Tetragonal NbNi2 from first principles

The starting structure is a calculated one from the Alexandria database (agm002167281).

The geometry is from r2SCAN (our DFT code, 500 eV cutoff) under symmetry constraints. Values from the hybrid HSE06 (our DFT code) and PBEsol (our DFT code) follow a separate relaxation.

Computing times, on virtual CPUs of a shared Intel Xeon server
Method | k-points | One run
r2SCAN (our DFT code) | 13×13×13 | 1.7 min on 1 CPU
r2SCAN (VASP) | 13×13×13 | not given
PBEsol (our DFT code) | 13×13×13 | 51 s on 1 CPU
r2SCAN+rVV10 (our DFT code) | 13×13×13 | 2.8 min on 1 CPU
MS-PBEl (VASP) | 13×13×13 | not given
HSE06 (our DFT code) | 11×11×11 | 97 s on 4 CPUs
RPA@r2SCAN (VASP) | n/a | not given
PBEsol+DMFT (w2dynamics) | 20×20×20 | not given
One run is the wall time to compute the 3-atom cell from scratch, at fixed geometry with those k-points, plus any analysis of its bands, orbitals and charges, which differs between methods. The RPA's time for a cell covers about twenty starts of its program, on the primitive cell and several k-meshes, which count as one run. DMFT's k-points and times are for primitive cells, which can have fewer atoms, and one run covers its bands and all the iterations of its loop.

The properties listed below are for a state with no moment on Ni. HSE06 tends to make a metal's bands too wide and its moments too large, so a GGA is often nearer to measurement. The density of states is a broadened average over interpolated bands, and can be 20% or more from the value at the Fermi level itself.

The crystal is tetragonal (I4/mmm). Its primitive cell in fractional coordinates:
a, b, c = 3.16, 3.16, 4.498 Å; α, β, γ = 110.56°, 110.56°, 90°
Ni 0.6671 0.6671 0.3342
Ni 0.3329 0.3329 0.6658
Nb 0 0 0

Property | r2SCAN | HSE06 | PBEsol
Formation energy (eV/atom) | −0.231 | −0.218 | −0.266
Volume per atom (Å³) | 12.99 | 12.88 | 12.81
Bulk modulus (GPa) | 217 | 221 | 222
Density of states at E_F (states/eV per atom) | 0.49 | 0.35 | 0.57
Shear modulus (GPa) | 72 | 84 | 69
Highest phonon at Γ (cm⁻¹) | n/a | 256 | 243

It has no band gap in r2SCAN, and the states at the Fermi level are mainly Nb d and Ni d. It has none in HSE06 either. Dynamical mean-field theory (PBEsol+DMFT in w2dynamics; U = 3 eV and J = 0.48 eV on Nb d; U = 8.5 eV and J = 0.93 eV on Ni d) describes the paramagnet at 600 K. Such results depend on U and J. The paramagnet is a Fermi liquid. It has a mass enhancement of 1.2 and no large unscreened d moment.

At 0 K, PBEsol finds no imaginary vibration at the zone centre, though the machine-learned potential PET-OMat-S finds a vibration that is very soft or unstable. The RPA's numerical error is about 5 meV per atom in a crystal with a clear gap and 15 in one without, or at times three times that, so it doesn't resolve smaller differences. Its formation energies count from magnetic elements whose own energies can be 0.1 to 0.2 eV per atom off. In RPA@r2SCAN (VASP), at the r2SCAN geometry, this crystal's formation energy from the elements is −0.238 eV/atom.